Computed properties of LaPdIn3 (I4mm)

LaPdIn3 was modelled from LaPtIn3 (I4mm) by replacing Pt by Pd.

The geometry is from r2SCAN (500 eV cutoff) under symmetry constraints. Values from PBEsol follow a separate relaxation.

Computing times, on virtual CPUs of a shared AMD EPYC server
Method | k-points | One run
r2SCAN | 9×9×9 | 62 s on 1 CPU
PBEsol | 9×9×9 | 43 s on 1 CPU
HSE06 | 7×7×7 | 72 s on 4 CPUs
One run is the wall time to compute the 5-atom cell from scratch, at fixed geometry with those k-points, plus any analysis of its bands, orbitals and charges, which differs between methods.

The plasma energy is the unscreened one, from the bands' slopes on the Fermi surface, which was sampled on a fine grid of its own, and not on the k-mesh. It is not the plasmon's energy, which is shifted by transitions between bands. Among metals that have been measured, Drude fits to optical data mostly come within 10% of such values for simple and noble metals. They are up to about 40% lower for transition metals and their compounds, and lower still for strongly correlated ones. The mean over directions is a root mean square. The resistivity is only the part that phonons cause in a perfect, ordered crystal, by the Boltzmann equation with harmonic phonons and no thermal expansion. In tests, half of 74 compounds measured 1.1 to 2 times r2SCAN's value, or 1.2 to 2.1 times PBEsol's, in part from their defects. A quarter measured more, carbides often several times as much, and a few about a third less than was computed. The mean over directions is the inverse of the mean conductivity, and is near a polycrystal's value.

Property | Method and value
Formation energy (eV/atom) | r2SCAN gives −0.681, PBEsol gives −0.580
Volume per atom (Å³) | r2SCAN gives 24.93, PBEsol gives 24.22
Resistivity from phonons at 300 K (mean over directions), in μΩ cm | r2SCAN gives 28.3, PBEsol gives 31.1
Drude plasma energy (mean over directions), in eV | r2SCAN gives 4.67, PBEsol gives 4.53

It has no band gap in r2SCAN. It has none in HSE06 either.

At 0 K, r2SCAN finds no imaginary vibration in a supercell of 135 atoms.

The crystal is tetragonal, I4mm (No. 107), with a = 4.633 Å, c = 11.613 Å. Its sites are In 2a (0, 0, 0.4086), 4b (0, 1/2, 0.2458); La 2a (0, 0, 0.9994); Pd 2a (0, 0, 0.6316).